Relaxed structures: Ge4Se3Te

In a sheet of Ge4Se3Te, every Ge atom was replaced by Cd, Sn or Pb. Each began in the structure of Ge4Se3Te, and the atoms and the in-plane lattice relaxed within its symmetry.

A sheet of Ge4Se3Te, relaxed in PBEsol (GPAW):
8
Lattice="4.0021 0 0 0 8.2035 0 0 0 15.8046" pbc="T T F"
Te 3.002 5.886 6.366
Se 3.002 1.816 6.635
Ge 1.001 7.854 6.726
Ge 1.001 3.584 6.8
Ge 3.002 1.539 9.124
Ge 3.002 5.648 9.068
Se 1.001 7.952 9.225
Se 1.001 3.883 9.278

A sheet of Cd4Se3Te, unstable to distortion according to a learned potential, relaxed in PBEsol (GPAW):
8
Lattice="3.906 0 0 0 7.8273 0 0 0 16.0972" pbc="T T F"
Te 2.93 5.53 6.263
Se 2.93 1.616 6.581
Cd 0.977 3.508 7.067
Cd 0.977 7.552 7.067
Cd 2.93 5.53 9.223
Cd 2.93 1.616 9.329
Se 0.977 3.582 9.775
Se 0.977 7.478 9.775

A sheet of Sn4Se3Te, relaxed in PBEsol (GPAW):
8
Lattice="4.2927 0 0 0 8.5937 0 0 0 16.0551" pbc="T T F"
Te 3.22 6.11 6.531
Se 3.22 1.821 6.839
Sn 1.073 3.804 6.822
Sn 1.073 8.311 6.793
Sn 3.22 5.997 9.422
Sn 3.22 1.694 9.52
Se 1.073 3.982 9.498
Se 1.073 8.258 9.478

A sheet of Pb4Se3Te, relaxed in PBEsol (GPAW):
8
Lattice="4.3806 0 0 0 8.7533 0 0 0 16.353" pbc="T T F"
Te 3.285 6.184 6.604
Se 3.285 1.808 6.915
Pb 1.095 3.894 6.944
Pb 1.095 8.474 6.944
Pb 3.285 6.184 9.593
Pb 3.285 1.808 9.697
Se 1.095 4.005 9.731
Se 1.095 8.364 9.731

A sheet of Sn4Se3Te, held on the lattice of Ge4Se3Te, relaxed in PBEsol (GPAW):
8
Lattice="4.0011 0 0 0 8.2064 0 0 0 15.8046" pbc="T T F"
Te 3.001 5.798 6.143
Sn 1 3.551 6.38
Sn 1 8.045 6.38
Se 3.001 1.695 7.138
Se 1 3.729 9.148
Sn 3.001 5.798 9.081
Se 1 7.867 9.148
Sn 3.001 1.694 9.802
